Relaxed structures: C7H9NO2S

Biaxial strain was applied to C7H9NO2S in the (100) plane. Positive strain is tensile. The atoms and the rest of the lattice relaxed, so that the only stress is the imposed one.

C7H9NO2S (P1), relaxed in r2SCAN+D3(BJ):
40
Lattice="0.0079 1.099 4.8849 -8.1748 -0.0229 0.0019 2.1664 -9.4344 0.0512" pbc="T T T"
C -2.506 -3.639 0.244
S -2.731 -1.885 0.193
H -6.075 -0.776 0.431
C -2.038 -6.378 0.485
C -1.754 -7.841 0.612
H -7.779 -0.799 0.552
H -0.701 -8.017 0.848
O -4.012 -1.608 0.796
O -1.563 -1.287 0.799
H 0.379 -3.104 0.95
N -6.896 -0.518 0.976
H 0.648 -5.53 1.194
C -3.1 -4.35 1.28
H -2.352 -8.298 1.396
C -2.86 -5.713 1.395
C -7.183 -3.525 1.752
C 1.145 -4.871 1.895
H -3.743 -3.845 1.987
H -5.962 -7.406 2.101
H -3.319 -6.27 2.204
S -6.784 -0.928 2.535
C -6.533 -2.673 2.641
C -6.244 -5.435 2.918
H -3.62 -0.546 3.048
H -1.898 -0.434 3.028
C -6.118 -6.918 3.065
O 0.119 -0.595 3.143
O -5.62 -0.284 3.094
H -1.238 -2.63 3.382
H 1.148 -7.33 3.489
N -2.765 -0.3 3.544
H -0.84 -5.043 3.596
H -5.293 -7.186 3.723
C -5.746 -3.182 3.665
C -5.607 -4.558 3.797
C -1.686 -3.182 4.198
C -1.464 -4.542 4.326
H -5.248 -2.512 4.353
H -1.941 -7.269 4.561
H -4.984 -4.954 4.591

C7H9NO2S (P1), -0.75% biaxial strain in the (100) plane, relaxed in r2SCAN+D3(BJ):
40
Lattice="0.0104 1.0807 4.918 -8.108 -0.0178 -0.0035 2.1544 -9.3645 0.0706" pbc="T T T"
S -2.729 -1.867 0.198
C -2.491 -3.617 0.251
H -6.035 -0.741 0.444
C -1.998 -6.351 0.494
C -1.702 -7.809 0.624
H -7.74 -0.768 0.573
O -4.016 -1.6 0.792
O -1.568 -1.26 0.811
H -0.646 -7.976 0.853
H 0.388 -3.078 0.956
N -6.855 -0.486 0.992
H 0.663 -5.504 1.205
C -3.063 -4.329 1.298
H -2.291 -8.269 1.413
C -2.811 -5.689 1.414
C -7.115 -3.491 1.76
C 1.149 -4.841 1.911
H -3.7 -3.824 2.012
H -5.892 -7.365 2.131
H -3.254 -6.247 2.232
S -6.737 -0.895 2.55
C -6.48 -2.637 2.658
C -6.185 -5.395 2.941
C -6.055 -6.876 3.093
H -3.615 -0.533 3.09
H -1.89 -0.428 3.07
O -5.579 -0.24 3.108
O 0.101 -0.583 3.173
H -1.248 -2.623 3.401
H 1.142 -7.292 3.517
H -0.829 -5.034 3.619
N -2.758 -0.297 3.585
C -5.703 -3.141 3.693
H -5.233 -7.142 3.756
C -5.56 -4.516 3.826
C -1.679 -3.175 4.227
C -1.444 -4.533 4.356
H -5.219 -2.468 4.388
H -1.888 -7.259 4.608
H -4.945 -4.909 4.628

C7H9NO2S (P1), +0.75% biaxial strain in the (100) plane, relaxed in r2SCAN+D3(BJ):
40
Lattice="0.0047 1.1262 4.8547 -8.2305 -0.0181 0.0064 2.187 -9.5057 0.0136" pbc="T T T"
C -2.519 -3.663 0.233
S -2.731 -1.905 0.19
H -6.1 -0.799 0.414
C -2.06 -6.409 0.458
H -7.802 -0.815 0.534
C -1.784 -7.875 0.576
H -0.732 -8.055 0.818
O -4.008 -1.619 0.794
O -1.554 -1.311 0.788
H 0.37 -3.115 0.936
N -6.919 -0.535 0.96
H 0.63 -5.543 1.166
C -3.123 -4.382 1.258
H -2.388 -8.338 1.353
C -2.888 -5.747 1.365
C -7.241 -3.537 1.735
C 1.137 -4.889 1.864
H -3.77 -3.879 1.963
H -6 -7.421 2.055
H -3.357 -6.307 2.167
S -6.813 -0.942 2.52
C -6.578 -2.692 2.622
C -6.299 -5.456 2.882
C -6.168 -6.941 3.021
H -3.623 -0.54 3.018
H -1.905 -0.428 2.997
O 0.149 -0.605 3.125
O -5.644 -0.309 3.083
H 1.147 -7.36 3.424
H -1.237 -2.62 3.352
N -2.77 -0.286 3.513
H -0.849 -5.036 3.553
C -5.78 -3.209 3.635
H -5.351 -7.215 3.687
C -5.648 -4.587 3.758
C -1.694 -3.176 4.16
C -1.477 -4.538 4.281
H -5.272 -2.544 4.32
H -1.968 -7.268 4.489
H -5.018 -4.987 4.544

C7H9NO2S (P1), +1.5% biaxial strain in the (100) plane, other dimensions held, relaxed in r2SCAN+D3(BJ):
40
Lattice="0.0091 1.1167 4.8827 -8.2918 -0.0182 -0.001 2.2033 -9.5767 0.0509" pbc="T T T"
C -2.533 -3.688 0.243
S -2.738 -1.929 0.19
H -6.133 -0.843 0.426
C -2.09 -6.436 0.482
H -7.836 -0.857 0.541
C -1.822 -7.904 0.61
O -4.014 -1.631 0.792
O -1.557 -1.344 0.784
H -0.774 -8.089 0.862
H 0.378 -3.168 0.975
N -6.954 -0.582 0.969
H 0.638 -5.595 1.214
C -3.149 -4.399 1.266
H -2.435 -8.361 1.384
C -2.921 -5.766 1.38
C -7.29 -3.586 1.765
C 1.15 -4.938 1.907
H -3.8 -3.891 1.965
H -6.036 -7.471 2.101
H -3.399 -6.319 2.18
S -6.851 -0.986 2.531
C -6.623 -2.736 2.644
C -6.343 -5.502 2.916
H -3.628 -0.577 3.041
H -1.91 -0.468 3.02
C -6.215 -6.987 3.063
O 0.17 -0.644 3.137
O -5.68 -0.355 3.089
H -1.231 -2.667 3.403
H 1.159 -7.406 3.467
N -2.775 -0.326 3.537
H -0.858 -5.084 3.613
H -5.404 -7.257 3.738
C -5.821 -3.25 3.656
C -5.689 -4.628 3.784
C -1.7 -3.218 4.208
C -1.49 -4.582 4.334
H -5.307 -2.582 4.335
H -1.998 -7.31 4.552
H -5.056 -5.024 4.57
